Tetragonal IrNi5 from first principles

The starting structure is a calculated one from the Alexandria database (agm003197645).

VASP relaxed the cell in PBEsol, with PBE PAW potentials (Ni, Ir), a 450 eV cutoff, Gaussian smearing of 0.1 eV. That geometry also served for the hybrid HSE06 (our DFT code). A copy was also relaxed with the machine-learned potential MACE-MPA-0.

Computing times, on virtual CPUs of a shared AMD EPYC server
Method | k-points | One run
PBEsol (VASP) | 16×16×4 | not given
r2SCAN (our DFT code) | 16×16×4 | 80 s on 1 CPU
HSE06 (our DFT code) | 13×13×3 | 2.3 min on 8 CPUs
MACE-MPA-0 | n/a | under 1 s on 1 CPU
PBEsol+DMFT (w2dynamics) | 20×20×6 | not given
One run is the wall time to compute the 6-atom cell from scratch, at fixed geometry with those k-points, plus any analysis of its bands, orbitals and charges, which differs between methods. DMFT's k-points and times are for primitive cells, which can have fewer atoms, and one run covers its bands and all the iterations of its loop.

The anisotropy is the energy with the spins across an axis, as a mean over such directions, less that with them along it. Here that axis is the crystal's main axis of symmetry. It is the spin-orbit part alone, with no dipolar or shape energy, for a perfectly ordered crystal at 0 K, from the magnetic force theorem on a finer k-mesh than the one listed (in the first method, 25×25×6). In tests on 17 metals, PBEsol gave the measured sign for 16, but came within a factor of two for only 10. HSE06 tends to make a metal's bands too wide and its moments too large, so a GGA is often nearer to measurement. Bulk IrNi5 was computed with parallel spins. At its relaxed geometry under PBEsol, the lower of two antiparallel starts ends within 15 meV per magnetic atom, so the true order is left open.

The crystal is tetragonal (P4/mmm). Its primitive cell in POSCAR format:
IrNi5
1.0
2.5529 0 0
0 2.5529 0
0 0 10.2421
Ni Ir
5 1
Direct
0 0 0
0 0 0.3228
0 0 0.6772
0.5 0.5 0.159
0.5 0.5 0.841
0.5 0.5 0.5

At 0 K, PBEsol in our DFT code finds no imaginary vibration at the zone centre. In PBEsol it is unstable against its elements.

Property | Method and value
Formation energy (eV/atom) | PBEsol gives 0.051, MACE-MPA-0 gives 0.042
Spin moment per atom (μB) | PBEsol gives 0.43, HSE06 gives 0.83
Volume per atom (Å³) | PBEsol gives 11.13, MACE-MPA-0 gives 11.64
Magnetocrystalline anisotropy (positive for an easy axis), in meV/atom | PBEsol gives 0.041

It has no band gap in PBEsol, and the states at the Fermi level are mainly Ni d. It has none in HSE06 either. Dynamical mean-field theory (PBEsol+DMFT in w2dynamics; U = 8.5 eV and J = 0.93 eV on Ni d) describes the paramagnet at 600 K. Such results depend on U and J. The paramagnet is a Fermi liquid. It has a mass enhancement of 2.0 and no large unscreened d moment.